Triclinic Ca2HfZrGe2O10 from first principles

This crystal was modelled from CaHfGeO5 (C2/c) by replacing 50% of the Hf by Zr in an ordered pattern. Relaxed with PBEsol (VASP) in place of PBEsol (our DFT code), this cell has proportions that differ by 4%, so its geometry is uncertain.

How was it computed?
We optimised the atoms and lattice with plane-wave HSE06 in our DFT code, keeping the symmetry. We then ran LAK (VASP) on the result. For comparison we relaxed it with r2SCAN (our DFT code) and the machine-learned potential SevenNet-0.

Computing times, on virtual CPUs of a shared AMD EPYC server
Method | k-points | One run
HSE06 (our DFT code) | 4×4×3 | 98 s on 2 CPUs
r2SCAN (our DFT code) | 5×5×4 | 2.2 min on 1 CPU
LAK (VASP) | 5×5×4 | not given
HLE17 (VASP) | 5×5×4 | not given
r2SCAN0 (VASP) | 3×3×2 | not given
HSE06+BSE (VASP) | 4×4×3 | not given
SevenNet-0 | n/a | under 1 s on 1 CPU
One run is the wall time to compute the 16-atom cell from scratch, at fixed geometry with those k-points, plus any analysis of its bands, orbitals and charges, which differs between methods. Semilocal runs correct the energies, forces and stresses of HSE06 (our DFT code) for a coarse k-mesh, and a single run's time leaves them out. The time of a method with +BSE in its name includes its semilocal bands and screening, but not the run whose gap it borrows.

A review of the runs doubts the band gap and volume per atom from PBEsol (our DFT code), as the cell's symmetry or starting geometry may have kept it from a lower structure.

Where are the atoms?
Triclinic, P-1 (No. 2), with a = 5.601 Å, b = 5.769 Å, c = 7.474 Å, α = 104.4°, β = 102.4°, γ = 106.8°
O 2i (0.900, 0.069, 0.248), 2i (0.308, 0.890, 0.125), 2i (0.080, 0.666, 0.376), 2i (0.393, 0.248, 0.562), 2i (0.278, 0.372, 0.104)
Ca 2i (0.657, 0.319, 0.290)
Ge 2i (0.314, 0.674, 0.251)
Zr 1b (0, 0, 1/2)
Hf 1a (0, 0, 0)

Ca has 7 O at 2.26 to 2.80 Å; Hf has 6 O at 2.03 to 2.12 Å; Zr has 6 O at 2.01 to 2.14 Å.

What is known of its stability?
At 0 K, HSE06 finds no imaginary vibration at the zone centre, though PBEsol in our DFT code finds it unstable, with imaginary vibration at the zone centre (down to 31i cm⁻¹).

What does the calculation predict?
Property | Method and value
Band gap (eV) | HSE06 gives 5.70, r2SCAN gives 4.56, LAK gives 4.76
Formation energy (eV/atom) | HSE06 gives −2.855, r2SCAN gives −2.996, SevenNet-0 gives −2.795
Volume per atom (Å³) | HSE06 gives 13.31, r2SCAN gives 13.22, SevenNet-0 gives 13.64
Bulk modulus (GPa) | SevenNet-0 gives 94
Harmonic-mean electron mass (m_e) | r2SCAN gives 0.487

In HSE06 the gap is direct. HLE17 in the program VASP disagrees on the harmonic-mean electron mass, giving 0.664 m_e. Excitons were added by the Bethe-Salpeter equation (HSE06+BSE, in VASP), on PBEsol bands moved rigidly to the gap of HSE06. The equation's k-mesh and limited bands can put its refractive index 5% off, or 10% near the absorption edge. HSE06's gap is often 1 to 3 eV too narrow in a wide-gap crystal, and about 1 eV in a thin film, which puts the excitons too low by as much, and an index up to 15% too high. In HSE06+BSE, the mean refractive index at 589 nm is 1.99.